Computed properties of RuPt4NiAl4 (Amm2)

RuPt4NiAl4 was modelled from RuPt4NiGe4 (Amm2; itself made from Pt3Ge2 by substitution) by replacing Ge by Al.

Method
Structure relaxed by r2SCAN in a DFT program. Relaxed separately: the hybrid HSE06, PBEsol and the machine-learned potential PET-OMat-S.

Computing times, on virtual CPUs of a shared AMD EPYC server
Method | k-points | One run
r2SCAN | 4×9×9 | 2.2 min on 2 CPUs
PBEsol | 4×9×9 | 2.6 min on 1 CPU
r2SCAN (second run) | 4×9×9 | 98 s on 2 CPUs
HSE12s | 4×9×9 | 1.9 min on 16 CPUs
HSE06 | 4×9×9 | 1.9 min on 16 CPUs
PET-OMat-S | n/a | under 1 s on 1 CPU
One run is the wall time to compute the 10-atom cell from scratch, at fixed geometry with those k-points, plus any analysis of its bands, orbitals and charges, which differs between methods.

The cell's proportions changed by 24% as it relaxed. A machine-learned potential finds that this structure, once disturbed, distorts and gains at least 64 meV per atom. r2SCAN tends to overstate a metal's moments. HSE06 tends to make a metal's bands too wide and its moments too large, so a GGA is often nearer to measurement. The density of states is a broadened average over interpolated bands, and can be 20% or more from the value at the Fermi level itself. The spins were started parallel, and another order may lie lower.

Properties
Property | r2SCAN | HSE06 | PBEsol | PET-OMat-S
Formation energy (eV/atom) | −0.635 | −0.750 | −0.578 | −0.610
Spin moment per atom (μB) | 0.06 | 0.07 | 0.02 | n/a
Volume per atom (Å³) | 14.64 | 14.53 | 14.46 | 14.90
Density of states at E_F (states/eV per atom) | 0.41 | 0.31 | 0.50 | n/a
Highest phonon at Γ (cm⁻¹) | n/a | n/a | 367 | 346

It has no band gap in r2SCAN. It has none in HSE12s or HSE06 either.

Stability
At 0 K, r2SCAN finds it unstable against strain.

Structure
The crystal is orthorhombic (Amm2). Its primitive cell in fractional coordinates:
a, b, c = 7.72, 6.686, 6.686 Å; α, β, γ = 25.1°, 90°, 90°
Ni 0 0.0413 0.0413
Al 0.7602 0.4977 0.4977
Al 0.2398 0.4977 0.4977
Al 0 0.2262 0.2262
Al 0.5 0.7746 0.7746
Ru 0.5 0.9697 0.9697
Pt 0.8099 0.8419 0.8419
Pt 0.6929 0.1544 0.1544
Pt 0.3071 0.1544 0.1544
Pt 0.1901 0.8419 0.8419